Relaxed structures: Fe2Co2Pt

One point defect at a time was put into Fe2Co2Pt: Fe vacancy (next to 6 Co and 6 Fe); Pt-on-Fe antisite (next to 6 Co and 6 Fe); Fe-on-Pt antisite. The perfect cell has 35 atoms. Its lattice was held, and the atoms relaxed.

Fe2Co2Pt (R3m), spin-polarized, relaxed in r2SCAN:
{"group": "R3m", "cell": {"a": 2.666, "c": 30.419}, "sites": [["Co", "3a", 0, 0, 0.2022], ["Co", "3a", 0, 0, 0.9937], ["Fe", "3a", 0, 0, 0.5994], ["Fe", "3a", 0, 0, 0.8047], ["Pt", "3a", 0, 0, 0.3999]]}

Fe2Co2Pt (R3m), spin-polarized, relaxed in PBEsol:
{"group": "R3m", "cell": {"a": 2.613, "c": 30.43}, "sites": [["Co", "3a", 0, 0, 0.0058], ["Co", "3a", 0, 0, 0.7977], ["Fe", "3a", 0, 0, 0.1951], ["Fe", "3a", 0, 0, 0.4012], ["Pt", "3a", 0, 0, 0.6002]]}

A neutral Fe vacancy (next to 6 Co and 6 Fe) in Fe2Co2Pt (R3m), 35-atom cell, spin-polarized, relaxed in r2SCAN:
{"group": "R3", "cell": {"a": 7.054, "c": 30.419}, "sites": [["Co", "3a", 0, 0, 0.7078], ["Co", "3a", 0, 0, 0.917], ["Co", "9b", 0.0457, 0.2286, 0.3747], ["Co", "9b", 0.0479, 0.2389, 0.5833], ["Co", "9b", 0.1472, 0.7116, 0.9172], ["Co", "9b", 0.1518, 0.7242, 0.7079], ["Fe", "3a", 0, 0, 0.5193], ["Fe", "9b", 0.0456, 0.2387, 0.1853], ["Fe", "9b", 0.0533, 0.2437, 0.9801], ["Fe", "9b", 0.1377, 0.7084, 0.5195], ["Fe", "9b", 0.1412, 0.7165, 0.3134], ["Pt", "3a", 0, 0, 0.1139], ["Pt", "9b", 0.0465, 0.2376, 0.7805], ["Pt", "9b", 0.1424, 0.7141, 0.1144]]}

A neutral Fe vacancy (next to 6 Co and 6 Fe) in Fe2Co2Pt (R3m), 35-atom cell, spin-polarized, relaxed in PBEsol:
{"group": "R3", "cell": {"a": 6.913, "c": 30.43}, "sites": [["Co", "3a", 0, 0, 0.0826], ["Co", "3a", 0, 0, 0.2922], ["Co", "9b", 0.0461, 0.8172, 0.7492], ["Co", "9b", 0.0481, 0.8092, 0.9586], ["Co", "9b", 0.1434, 0.4277, 0.0832], ["Co", "9b", 0.1466, 0.433, 0.2922], ["Fe", "3a", 0, 0, 0.4805], ["Fe", "9b", 0.0428, 0.8052, 0.1468], ["Fe", "9b", 0.0517, 0.8085, 0.354], ["Fe", "9b", 0.1422, 0.4264, 0.481], ["Fe", "9b", 0.1423, 0.423, 0.6869], ["Pt", "3a", 0, 0, 0.8861], ["Pt", "9b", 0.0476, 0.8093, 0.5525], ["Pt", "9b", 0.1423, 0.4288, 0.8863]]}

A neutral Pt-on-Fe antisite (next to 6 Co and 6 Fe) in Fe2Co2Pt (R3m), 35-atom cell, spin-polarized, relaxed in r2SCAN:
{"group": "R3", "cell": {"a": 7.054, "c": 30.419}, "sites": [["Co", "3a", 0, 0, 0.7094], ["Co", "3a", 0, 0, 0.9161], ["Co", "9b", 0.0466, 0.2374, 0.5832], ["Co", "9b", 0.0466, 0.256, 0.3768], ["Co", "9b", 0.1388, 0.7141, 0.9128], ["Co", "9b", 0.1508, 0.7234, 0.7084], ["Fe", "3a", 0, 0, 0.5192], ["Fe", "9b", 0.0491, 0.2373, 0.1853], ["Fe", "9b", 0.0521, 0.2403, 0.9797], ["Fe", "9b", 0.1423, 0.7147, 0.3137], ["Fe", "9b", 0.1465, 0.7206, 0.52], ["Pt", "3a", 0, 0, 0.1141], ["Pt", "3a", 0, 0, 0.3133], ["Pt", "9b", 0.0499, 0.2383, 0.7822], ["Pt", "9b", 0.1427, 0.7134, 0.1141]]}

A neutral Pt-on-Fe antisite (next to 6 Co and 6 Fe) in Fe2Co2Pt (R3m), 35-atom cell, spin-polarized, relaxed in PBEsol:
{"group": "R3", "cell": {"a": 6.913, "c": 30.43}, "sites": [["Co", "3a", 0, 0, 0.0834], ["Co", "3a", 0, 0, 0.2912], ["Co", "9b", 0.0479, 0.8101, 0.958], ["Co", "9b", 0.0488, 0.8066, 0.7525], ["Co", "9b", 0.132, 0.4144, 0.2896], ["Co", "9b", 0.1437, 0.4284, 0.0834], ["Fe", "3a", 0, 0, 0.4803], ["Fe", "9b", 0.048, 0.8101, 0.3537], ["Fe", "9b", 0.0521, 0.8135, 0.1476], ["Fe", "9b", 0.1439, 0.4289, 0.4814], ["Fe", "9b", 0.1445, 0.4282, 0.6871], ["Pt", "3a", 0, 0, 0.6862], ["Pt", "3a", 0, 0, 0.8862], ["Pt", "9b", 0.0474, 0.8097, 0.5523], ["Pt", "9b", 0.1437, 0.4284, 0.8854]]}

A neutral Fe-on-Pt antisite in Fe2Co2Pt (R3m), 35-atom cell, spin-polarized, relaxed in r2SCAN:
{"group": "R3", "cell": {"a": 7.054, "c": 30.419}, "sites": [["Co", "3a", 0, 0, 0.0592], ["Co", "3a", 0, 0, 0.8511], ["Co", "9b", 0.0475, 0.2386, 0.7259], ["Co", "9b", 0.0487, 0.2401, 0.5181], ["Co", "9b", 0.1417, 0.7141, 0.8518], ["Co", "9b", 0.1428, 0.7135, 0.0596], ["Fe", "3a", 0, 0, 0.2526], ["Fe", "3a", 0, 0, 0.457], ["Fe", "3a", 0, 0, 0.662], ["Fe", "9b", 0.0462, 0.239, 0.3287], ["Fe", "9b", 0.0478, 0.2375, 0.1233], ["Fe", "9b", 0.1386, 0.7086, 0.6614], ["Fe", "9b", 0.1441, 0.7153, 0.4563], ["Pt", "9b", 0.0489, 0.2437, 0.9238], ["Pt", "9b", 0.1398, 0.7165, 0.2574]]}

A neutral Fe-on-Pt antisite in Fe2Co2Pt (R3m), 35-atom cell, spin-polarized, relaxed in PBEsol:
{"group": "R3", "cell": {"a": 6.913, "c": 30.43}, "sites": [["Co", "3a", 0, 0, 0.148], ["Co", "3a", 0, 0, 0.9409], ["Co", "9b", 0.0472, 0.8095, 0.6073], ["Co", "9b", 0.0477, 0.812, 0.8141], ["Co", "9b", 0.1409, 0.4271, 0.1482], ["Co", "9b", 0.1421, 0.4285, 0.9409], ["Fe", "3a", 0, 0, 0.3384], ["Fe", "3a", 0, 0, 0.5439], ["Fe", "3a", 0, 0, 0.7454], ["Fe", "9b", 0.046, 0.8075, 0.005], ["Fe", "9b", 0.0472, 0.8096, 0.2106], ["Fe", "9b", 0.1438, 0.4288, 0.5441], ["Fe", "9b", 0.1446, 0.4306, 0.3384], ["Pt", "9b", 0.0501, 0.8067, 0.4097], ["Pt", "9b", 0.1399, 0.4231, 0.7429]]}
